Orthorhombic LaCuO3 from first principles

The starting structure is a calculated one from the Alexandria database (agm003128143).

How was it computed?
We optimised the atoms and lattice with plane-wave HSE06 in our DFT code, keeping the symmetry. For comparison we relaxed it with r2SCAN (our DFT code) and the machine-learned potential MACE-MPA-0.

Computing times, on virtual CPUs of a shared AMD EPYC server
Method | k-points | One run
HSE06 (our DFT code) | 5×7×7 | 2.3 min on 4 CPUs
r2SCAN (our DFT code) | 5×7×7 | 74 s on 1 CPU
r2SCAN+rVV10 (our DFT code) | 5×7×7 | 44 s on 1 CPU
r2SCAN-L (VASP) | 5×7×7 | not given
MACE-MPA-0 | n/a | under 1 s on 1 CPU
PBEsol+DMFT (w2dynamics) | 10×6×10 | not given
One run is the wall time to compute the 10-atom cell from scratch, at fixed geometry with those k-points, plus any analysis of its bands, orbitals and charges, which differs between methods. DMFT's k-points and times are for primitive cells, which can have fewer atoms, and one run covers its bands and all the iterations of its loop.

What does the calculation predict?
Property | Method and value
Band gap (eV) | HSE06 gives 2.48, r2SCAN gives 1.25
Formation energy (eV/atom) | HSE06 gives −2.042, r2SCAN gives −2.245, MACE-MPA-0 gives −2.193
Volume per atom (Å³) | HSE06 gives 13.84, r2SCAN gives 13.91, MACE-MPA-0 gives 14.28
Bulk modulus (GPa) | MACE-MPA-0 gives 120
Harmonic-mean electron mass (m_e) | r2SCAN gives 2.489
Harmonic-mean hole mass (m_e) | r2SCAN gives 6.12

In HSE06 the gap is indirect. In VASP, PBEsol gives a harmonic-mean hole mass of 3.05 m_e (while in our DFT code it gives 2.82 m_e). PBEsol in our DFT code disagrees on the harmonic-mean hole mass, giving 2.82 m_e. Dynamical mean-field theory (PBEsol+DMFT in w2dynamics; U = 9.4 eV and J = 0.98 eV on Cu d; a static U of 8 eV on O p; no 4f states) describes the paramagnet at 600 K. Such results depend on U and J, and a gap is typically 0.6 eV off. The paramagnet is an insulator, whose states are 14% Cu d just below the gap and 33% just above. It has a gap of about 1.7 eV and no large unscreened d moment.

What is known of its stability?
At 0 K, PBEsol in our DFT code finds no imaginary vibration at the zone centre.

Where are the atoms?
data_LaCuO3
_symmetry_space_group_name_H-M 'Ama2'
_symmetry_Int_Tables_number 40
_cell_length_a 5.409
_cell_length_b 12.711
_cell_length_c 4.027
_cell_angle_alpha 90
_cell_angle_beta 90
_cell_angle_gamma 90
loop_
_atom_site_label
_atom_site_fract_x
_atom_site_fract_y
_atom_site_fract_z
O1 0 0 0.1434
O2 0.0185 0.166 0.5043
Cu1 0.25 0.0767 0.3535
La1 0.25 0.3359 0.4981